Relaxed structures: PtPdAuIn

Biaxial strain was applied to PtPdAuIn in the (001) plane. Positive strain is tensile. Indices refer to the conventional cell of the ordered crystal (Pmm2). The atoms and the rest of the lattice relaxed, so that the only stress is the imposed one.

PtPdAuIn (Pmm2), -1% biaxial strain in the (001) plane, relaxed in PBE (VASP):
{"group": "Pmm2", "cell": {"a": 3.002, "b": 3.79, "c": 6.007}, "sites": [["Au", "1d", 0.5, 0.5, 0.2471], ["In", "1d", 0.5, 0.5, 0.7506], ["Pd", "1a", 0, 0, 0.9972], ["Pt", "1a", 0, 0, 0.5051]]}

PtPdAuIn (Pmm2), -0.5% biaxial strain in the (001) plane, relaxed in PBE (VASP):
{"group": "Pmm2", "cell": {"a": 3.018, "b": 3.809, "c": 5.971}, "sites": [["Au", "1d", 0.5, 0.5, 0.2471], ["In", "1d", 0.5, 0.5, 0.7504], ["Pd", "1a", 0, 0, 0.9978], ["Pt", "1a", 0, 0, 0.5047]]}

PtPdAuIn (Pmm2), +0.5% biaxial strain in the (001) plane, relaxed in PBE (VASP):
{"group": "Pmm2", "cell": {"a": 3.048, "b": 3.847, "c": 5.906}, "sites": [["Au", "1d", 0.5, 0.5, 0.2471], ["In", "1d", 0.5, 0.5, 0.75], ["Pd", "1a", 0, 0, 0.9988], ["Pt", "1a", 0, 0, 0.504]]}

PtPdAuIn (Pmm2), +1% biaxial strain in the (001) plane, relaxed in PBE (VASP):
{"group": "Pmm2", "cell": {"a": 3.063, "b": 3.866, "c": 5.876}, "sites": [["Au", "1d", 0.5, 0.5, 0.2471], ["In", "1d", 0.5, 0.5, 0.7498], ["Pd", "1a", 0, 0, 0.9993], ["Pt", "1a", 0, 0, 0.5037]]}

PtPdAuIn (Pmm2), +1% biaxial strain in the (001) plane, other dimensions held, relaxed in PBE (VASP):
{"group": "Pmm2", "cell": {"a": 3.063, "b": 3.866, "c": 5.937}, "sites": [["Au", "1d", 0.5, 0.5, 0.2472], ["In", "1d", 0.5, 0.5, 0.7497], ["Pd", "1a", 0, 0, 0.9988], ["Pt", "1a", 0, 0, 0.5043]]}
